Orthorhombic ZrCrS2 from first principles

ZrCrS2 was modelled from ZrWS2 (Pmm2; itself made from TaS by substitution) by replacing W by Cr.

How was it computed?
PBE: plane-wave DFT (Quantum ESPRESSO), gave the structure
MACE-MPA-0: machine-learned potential, relaxed for itself

Computing times, on virtual CPUs of a shared server
Method | k-points | One run
PBE (Quantum ESPRESSO) | 12×11×7 | 2 min on 6 CPUs
MACE-MPA-0 | n/a | under 1 s on 1 CPU
One run is the wall time to compute the 4-atom cell from scratch, at fixed geometry with those k-points, plus any analysis of its bands, orbitals and charges, which differs between methods.

The density of states is a broadened average over interpolated bands, and can be 20% or more from the value at the Fermi level itself. The formation energy's elemental references include the S8 molecule. The Fermi velocity is from interpolated bands, which at times puts it 10 to 20% too low. Bulk ZrCrS2 was computed with parallel spins. At its relaxed geometry under PBE, the lower of two antiparallel starts ends about 30 meV per magnetic atom lower, so the moment, gap and stability given are not the ground state's.

Where are the atoms?
The crystal is orthorhombic, Pmm2 (No. 25), with a = 3.334 Å, b = 3.365 Å, c = 5.735 Å. Its sites are S 1d (1/2, 1/2, 0.011), 1c (1/2, 0, 0.477); Zr 1a (0, 0, 0.825); Cr 1b (0, 1/2, 0.354).

What is known of its stability?
At 0 K, MACE-MPA-0 finds it unstable against strain.

What does the calculation predict?
Property | Method and value
Formation energy (eV/atom) | PBE gives −0.993, MACE-MPA-0 gives −0.955
Spin moment per atom (μB) | PBE gives 0.55
Volume per atom (Å³) | PBE gives 16.09, MACE-MPA-0 gives 17.16
Density of states at E_F (states/eV per atom) | PBE gives 0.52
Mean Fermi velocity (10⁵ m/s) | PBE gives 2.5

It has no band gap in PBE.